Relaxed structures: IrMn3Ag2

Biaxial strain was applied to IrMn3Ag2 in the (001) plane. Positive strain is tensile. Indices refer to the conventional cell of the ordered crystal (Pm). The atoms and the rest of the lattice relaxed, so that the only stress is the imposed one.

IrMn3Ag2 (Pm), -1% biaxial strain in the (001) plane, spin-polarized, relaxed in PBEsol:
{"group": "Pm", "cell": {"a": 4.581, "b": 4.476, "c": 4.795, "beta": 118.51}, "sites": [["Ag", "1b", 0.3688, 0.5, 0.6772], ["Ag", "1b", 0.6964, 0.5, 0.3379], ["Ir", "1a", 0.2834, 0, 0.3026], ["Mn", "1a", 0.6346, 0, 0.9966], ["Mn", "1a", 0.9757, 0, 0.6726], ["Mn", "1b", 0.041, 0.5, 0.013]]}

IrMn3Ag2 (Pm), -1% biaxial strain in the (001) plane, spin-polarized, relaxed in r2SCAN:
{"group": "Pm", "cell": {"a": 4.678, "b": 4.6, "c": 4.905, "beta": 118.48}, "sites": [["Ag", "1b", 0.3708, 0.5, 0.6773], ["Ag", "1b", 0.6975, 0.5, 0.3391], ["Ir", "1a", 0.2829, 0, 0.3036], ["Mn", "1a", 0.6331, 0, 0.9986], ["Mn", "1a", 0.968, 0, 0.6606], ["Mn", "1b", 0.0478, 0.5, 0.0209]]}

IrMn3Ag2 (Pm), -1% biaxial strain in the (001) plane, spin-polarized, relaxed in HSE06 (doubtful):
{"group": "Pm", "cell": {"a": 4.751, "b": 4.674, "c": 4.974, "beta": 118.45}, "sites": [["Ag", "1b", 0.3677, 0.5, 0.6738], ["Ag", "1b", 0.6938, 0.5, 0.3396], ["Ir", "1a", 0.284, 0, 0.3027], ["Mn", "1a", 0.6351, 0, 0.9998], ["Mn", "1a", 0.9689, 0, 0.6567], ["Mn", "1b", 0.0505, 0.5, 0.0274]]}

IrMn3Ag2 (Pm), -2% biaxial strain in the (001) plane, spin-polarized, relaxed in PBEsol:
{"group": "Pm", "cell": {"a": 4.534, "b": 4.431, "c": 4.838, "beta": 117.93}, "sites": [["Ag", "1b", 0.4696, 0.5, 0.6777], ["Ag", "1b", 0.8017, 0.5, 0.3367], ["Ir", "1a", 0.1906, 0, 0.3015], ["Mn", "1a", 0.5345, 0, 0.9969], ["Mn", "1a", 0.8708, 0, 0.6762], ["Mn", "1b", 0.1327, 0.5, 0.011]]}

IrMn3Ag2 (Pm), -2% biaxial strain in the (001) plane, spin-polarized, relaxed in r2SCAN:
{"group": "Pm", "cell": {"a": 4.631, "b": 4.553, "c": 4.953, "beta": 117.87}, "sites": [["Ag", "1b", 0.212, 0.5, 0.6777], ["Ag", "1b", 0.5379, 0.5, 0.3377], ["Ir", "1a", 0.1085, 0, 0.3028], ["Mn", "1a", 0.4598, 0, 0.0003], ["Mn", "1a", 0.7947, 0, 0.6621], ["Mn", "1b", 0.8871, 0.5, 0.0194]]}

IrMn3Ag2 (Pm), -2% biaxial strain in the (001) plane, spin-polarized, relaxed in HSE06 (doubtful):
{"group": "Pm", "cell": {"a": 4.703, "b": 4.627, "c": 5.02, "beta": 117.93}, "sites": [["Ag", "1b", 0.207, 0.5, 0.6735], ["Ag", "1b", 0.5332, 0.5, 0.3381], ["Ir", "1a", 0.1118, 0, 0.3027], ["Mn", "1a", 0.4635, 0, 0.0022], ["Mn", "1a", 0.796, 0, 0.6575], ["Mn", "1b", 0.8885, 0.5, 0.026]]}

IrMn3Ag2 (Pm), -3% biaxial strain in the (001) plane, spin-polarized, relaxed in PBEsol:
{"group": "Pm", "cell": {"a": 4.488, "b": 4.385, "c": 4.895, "beta": 117.29}, "sites": [["Ag", "1b", 0.3824, 0.5, 0.6782], ["Ag", "1b", 0.7089, 0.5, 0.3361], ["Ir", "1a", 0.2696, 0, 0.2997], ["Mn", "1a", 0.6217, 0, 0.9972], ["Mn", "1a", 0.967, 0, 0.6797], ["Mn", "1b", 0.0504, 0.5, 0.009]]}

IrMn3Ag2 (Pm), -3% biaxial strain in the (001) plane, spin-polarized, relaxed in r2SCAN:
{"group": "Pm", "cell": {"a": 4.584, "b": 4.507, "c": 5.018, "beta": 117.16}, "sites": [["Ag", "1b", 0.3904, 0.5, 0.6785], ["Ag", "1b", 0.7157, 0.5, 0.3365], ["Ir", "1a", 0.2639, 0, 0.3014], ["Mn", "1a", 0.6163, 0, 0.0021], ["Mn", "1a", 0.9508, 0, 0.6637], ["Mn", "1b", 0.063, 0.5, 0.0178]]}

IrMn3Ag2 (Pm), -3% biaxial strain in the (001) plane, spin-polarized, relaxed in HSE06 (doubtful):
{"group": "Pm", "cell": {"a": 4.655, "b": 4.58, "c": 5.082, "beta": 117.19}, "sites": [["Ag", "1b", 0.2896, 0.5, 0.6734], ["Ag", "1b", 0.6269, 0.5, 0.3369], ["Ir", "1a", 0.0331, 0, 0.3019], ["Mn", "1a", 0.3835, 0, 0.005], ["Mn", "1a", 0.7056, 0, 0.6584], ["Mn", "1b", 0.9612, 0.5, 0.0246]]}

IrMn3Ag2 (Pm), -3% biaxial strain in the (001) plane, other dimensions held, spin-polarized, relaxed in PBEsol:
{"group": "Pm", "cell": {"a": 4.488, "b": 4.385, "c": 4.728, "beta": 118.3}, "sites": [["Ag", "1b", 0.3692, 0.5, 0.6779], ["Ag", "1b", 0.6979, 0.5, 0.3373], ["Ir", "1a", 0.2844, 0, 0.3049], ["Mn", "1a", 0.6338, 0, 0.9951], ["Mn", "1a", 0.9761, 0, 0.6761], ["Mn", "1b", 0.0386, 0.5, 0.0087]]}

IrMn3Ag2 (Pm), -3% biaxial strain in the (001) plane, other dimensions held, spin-polarized, relaxed in r2SCAN:
{"group": "Pm", "cell": {"a": 4.584, "b": 4.507, "c": 4.834, "beta": 118.28}, "sites": [["Ag", "1b", 0.3725, 0.5, 0.6783], ["Ag", "1b", 0.6997, 0.5, 0.338], ["Ir", "1a", 0.2834, 0, 0.3069], ["Mn", "1a", 0.6311, 0, 0.9972], ["Mn", "1a", 0.9671, 0, 0.6633], ["Mn", "1b", 0.0462, 0.5, 0.0163]]}

IrMn3Ag2 (Pm), -3% biaxial strain in the (001) plane, other dimensions held, spin-polarized, relaxed in HSE06 (doubtful):
{"group": "Pm", "cell": {"a": 4.655, "b": 4.58, "c": 4.904, "beta": 118.22}, "sites": [["Ag", "1b", 0.3699, 0.5, 0.6753], ["Ag", "1b", 0.6969, 0.5, 0.3384], ["Ir", "1a", 0.285, 0, 0.3067], ["Mn", "1a", 0.6326, 0, 0.9987], ["Mn", "1a", 0.9666, 0, 0.6584], ["Mn", "1b", 0.0491, 0.5, 0.0226]]}
